Relaxed structures: TiMoS4

In TiMoS4, one Ti atom in 4 was replaced by Al or Sc. All runs used one cell of 24 atoms, in which the atoms and the lattice relaxed.

Al substituting for Ti in TiMoS4 (P-6m2), 1 in 4, relaxed in PBE+D3(BJ) (GPAW):
{"group": "P-6m2", "cell": {"a": 6.433, "c": 11.846}, "sites": [["Al", "1b", 0, 0, 0.5], ["Mo", "1e", "2/3", "1/3", 0], ["Mo", "3j", 0.1667, 0.3335, 0], ["S", "2g", 0, 0, 0.13], ["S", "2i", "2/3", "1/3", 0.3708], ["S", "6n", 0.1682, 0.3364, 0.3705], ["S", "6n", 0.5001, 0.0002, 0.1301], ["Ti", "3k", 0.5004, 0.0008, 0.5]]}

Sc substituting for Ti in TiMoS4 (P-6m2), 1 in 4, relaxed in PBE+D3(BJ) (GPAW):
{"group": "P-6m2", "cell": {"a": 6.504, "c": 11.685}, "sites": [["Mo", "1e", "2/3", "1/3", 0], ["Mo", "3j", 0.1667, 0.3334, 0], ["S", "2g", 0, 0, 0.1308], ["S", "2i", "2/3", "1/3", 0.3719], ["S", "6n", 0.1731, 0.3461, 0.3678], ["S", "6n", 0.5001, 0.0002, 0.1307], ["Sc", "1b", 0, 0, 0.5], ["Ti", "3k", 0.0035, 0.5018, 0.5]]}
